Relaxed structures: NbVN2

In NbVN2, every V atom was replaced by Ti, Cr or Ta. Each began in the structure of NbVN2, and the atoms and the lattice relaxed within its symmetry.

NbVN2 (P-6m2), relaxed in MS2 (VASP):
{"group": "P-6m2", "cell": {"a": 2.85, "c": 5.51}, "sites": [["N", "2h", "1/3", "2/3", 0.235], ["Nb", "1f", "2/3", "1/3", 0.5], ["V", "1e", "2/3", "1/3", 0]]}

NbTiN2 (P-6m2), relaxed in r2SCAN (VASP):
{"group": "P-6m2", "cell": {"a": 2.929, "c": 5.556}, "sites": [["N", "2h", "1/3", "2/3", 0.2449], ["Nb", "1f", "2/3", "1/3", 0.5], ["Ti", "1e", "2/3", "1/3", 0]]}

NbTiN2 (P-6m2), relaxed in MS2 (VASP):
{"group": "P-6m2", "cell": {"a": 2.921, "c": 5.55}, "sites": [["N", "2h", "1/3", "2/3", 0.2455], ["Nb", "1f", "2/3", "1/3", 0.5], ["Ti", "1e", "2/3", "1/3", 0]]}

NbCrN2 (P-6m2), spin-polarized, relaxed in r2SCAN (VASP):
{"group": "P-6m2", "cell": {"a": 2.863, "c": 5.424}, "sites": [["Cr", "1e", "2/3", "1/3", 0], ["N", "2h", "1/3", "2/3", 0.2331], ["Nb", "1f", "2/3", "1/3", 0.5]]}

NbCrN2 (P-6m2), spin-polarized, relaxed in MS2 (VASP):
{"group": "P-6m2", "cell": {"a": 2.857, "c": 5.411}, "sites": [["Cr", "1e", "2/3", "1/3", 0], ["N", "2h", "1/3", "2/3", 0.2325], ["Nb", "1f", "2/3", "1/3", 0.5]]}

NbTaN2 (P-6m2), relaxed in r2SCAN (VASP):
{"group": "P-6m2", "cell": {"a": 2.947, "c": 5.767}, "sites": [["N", "2h", "1/3", "2/3", 0.2484], ["Nb", "1f", "2/3", "1/3", 0.5], ["Ta", "1e", "2/3", "1/3", 0]]}

NbTaN2 (P-6m2), relaxed in MS2 (VASP):
{"group": "P-6m2", "cell": {"a": 2.936, "c": 5.752}, "sites": [["N", "2h", "1/3", "2/3", 0.2482], ["Nb", "1f", "2/3", "1/3", 0.5], ["Ta", "1e", "2/3", "1/3", 0]]}

NbTaN2 (P-6m2), held on the lattice of NbVN2, relaxed in r2SCAN (VASP):
{"group": "P-6m2", "cell": {"a": 2.857, "c": 5.519}, "sites": [["N", "2h", "1/3", "2/3", 0.2492], ["Nb", "1f", "2/3", "1/3", 0.5], ["Ta", "1e", "2/3", "1/3", 0]]}

NbTaN2 (P-6m2), held on the lattice of NbVN2, relaxed in PBEsol (VASP):
{"group": "P-6m2", "cell": {"a": 2.838, "c": 5.483}, "sites": [["N", "2h", "1/3", "2/3", 0.2497], ["Nb", "1f", "2/3", "1/3", 0.5], ["Ta", "1e", "2/3", "1/3", 0]]}

NbTaN2 (P-6m2), held on the lattice of NbVN2, relaxed in MS2 (VASP):
{"group": "P-6m2", "cell": {"a": 2.85, "c": 5.509}, "sites": [["N", "2h", "1/3", "2/3", 0.249], ["Nb", "1f", "2/3", "1/3", 0.5], ["Ta", "1e", "2/3", "1/3", 0]]}
